Crystal record: Ru5Ge (P2/m)

This crystal was modelled from Co5Si (Cmmm) by replacing Co by Ru, then replacing Si by Ge.

Method
Our DFT code relaxed the cell in r2SCAN, with our DFT code's soft PAW datasets, plane waves to 500 eV, Gaussian smearing of 0.1 eV. A copy was also relaxed with the hybrid HSE06 (our DFT code), PBEsol (our DFT code) and the hybrid HISS (our DFT code).

Computing times, on virtual CPUs of a shared AMD EPYC server
Method | k-points | One run
r2SCAN (our DFT code) | 10×10×6 | 78 s on 1 CPU
r2SCAN (VASP) | 10×10×6 | not given
PBEsol (our DFT code) | 10×10×6 | 54 s on 1 CPU
r2SCAN+SOC (our DFT code) | 10×10×6 | 95 s on 2 CPUs
HSE06 (our DFT code) | 8×8×5 | 76 s on 4 CPUs
HISS (our DFT code) | 8×8×5 | 48 s on 4 CPUs
PBEsol+DMFT (w2dynamics) | 10×10×6 | not given
One run is the wall time to compute the 6-atom cell from scratch, at fixed geometry with those k-points, plus any analysis of its bands, orbitals and charges, which differs between methods. DMFT's k-points and times are for primitive cells, which can have fewer atoms, and one run covers its bands and all the iterations of its loop.

To within 0.02 Å, the relaxed crystal has the higher symmetry Cmmm. In a test of crystals so near a higher symmetry, about one in twenty had stopped over 1 meV per atom short of its minimum. HSE06 tends to make a metal's bands too wide and its moments too large, so a GGA is often nearer to measurement. HISS tends to make a metal's bands too wide and its moments too large, so a GGA is often nearer to measurement. HISS is a doubly range-separated hybrid on PBE, with exact exchange only at middle range. The density of states is a broadened average over interpolated bands, and can be 20% or more from the value at the Fermi level itself.

Structure
The crystal is monoclinic (P2/m). Its primitive cell in JSON:
{"lattice_angstrom": [[0.0, -1.1643, 3.5873], [3.7848, 0.0, 0.0], [0.0, 6.0886, -0.0023]], "species": ["Ge", "Ru", "Ru", "Ru", "Ru", "Ru"], "fractional": [[0.5, 0.5, 0.0], [0.0, 0.0, 0.0], [0.3293, 0.0, 0.6592], [0.6707, 0.0, 0.3408], [0.1765, 0.5, 0.3522], [0.8235, 0.5, 0.6478]]}

Stability
At 0 K, r2SCAN finds no imaginary vibration at the zone centre. In r2SCAN it is unstable against its elements.

Properties
Property | r2SCAN | HSE06 | PBEsol | HISS
Formation energy (eV/atom) | 0.094 | 0.053 | 0.071 | n/a
Volume per atom (Å³) | 13.78 | 13.55 | 13.59 | 13.38
Bulk modulus (GPa) | n/a | 289 | 282 | 307
Density of states at E_F (states/eV per atom) | 1.03 | 0.73 | 1.07 | 0.67
Shear modulus (GPa) | n/a | n/a | 92 | n/a
Debye temperature from elasticity (K) | n/a | n/a | 392 | n/a

It has no band gap in r2SCAN, and the states at the Fermi level are mainly Ru d. It has none in HSE06 or HISS either. The machine-learned potential SevenNet-0 has no result, as it relaxes the parent to another structure. Dynamical mean-field theory (PBEsol+DMFT in w2dynamics; U = 4.7 eV and J = 0.62 eV on Ru d) describes the paramagnet at 600 K. Such results depend on U and J. The paramagnet is a Fermi liquid. It has a mass enhancement of 1.2 and no large unscreened d moment.